Crystal record: TiW2TaC4 (C2/m)

The starting structure is that of TaC (Fm-3m), with 1/2 of the Ta replaced by W and 1/4 of the Ta replaced by Ti in one ordered arrangement.

How was it computed?
Structure relaxed by r2SCAN in the program VASP. Also run on that structure: RPA@r2SCAN (VASP). Relaxed separately: the machine-learned potential MACE-MPA-0.

Computing times, on virtual CPUs of a shared AMD EPYC server
Method | k-points | One run
r2SCAN (VASP) | 13×13×7 | not given
r2SCAN (GPAW) | 13×13×7 | 16 min on 8 CPUs
RPA@r2SCAN (VASP) | n/a | not given
MACE-MPA-0 | n/a | under 1 s on 1 CPU
One run is the wall time to compute the 8-atom cell from scratch, at fixed geometry with those k-points, plus any analysis of its bands, orbitals and charges, which differs between methods. The RPA's time for a cell covers about twenty starts of its program, on the primitive cell and several k-meshes, which count as one run.

The formation energy's elemental references include diamond-cubic C. The RPA's numerical error is about 5 meV per atom in a crystal with a clear gap and 15 in one without, or at times three times that, so it doesn't resolve smaller differences. The density of states is a broadened average over interpolated bands, and can be 20% or more from the value at the Fermi level itself.

Where are the atoms?
The crystal is monoclinic (C2/m). Its primitive cell in POSCAR format:
TiW2TaC4
1.0
5.1349 -1.5435 0.024
5.1349 1.5435 0.024
-0.9089 0 5.3092
C Ti Ta W
4 1 1 2
Direct
0.1186 0.1186 0.3723
0.8814 0.8814 0.6277
0.6303 0.6303 0.8761
0.3697 0.3697 0.1239
0.5 0.5 0.5
0 0 0
0.7513 0.7513 0.2751
0.2487 0.2487 0.7249

What does the calculation predict?
Property | r2SCAN | RPA@r2SCAN | MACE-MPA-0
Formation energy (eV/atom) | −0.429 | −0.409 | −0.353
Volume per atom (Å³) | 10.53 | n/a | 10.53
Bulk modulus (GPa) | n/a | n/a | 303
Density of states at E_F (states/eV per atom) | 0.25 | n/a | n/a

It has no band gap in r2SCAN, and the states at the Fermi level are mainly W d and Ti d.

What is known of its stability?
At 0 K, MACE-MPA-0 finds no imaginary vibration in a supercell of 64 atoms.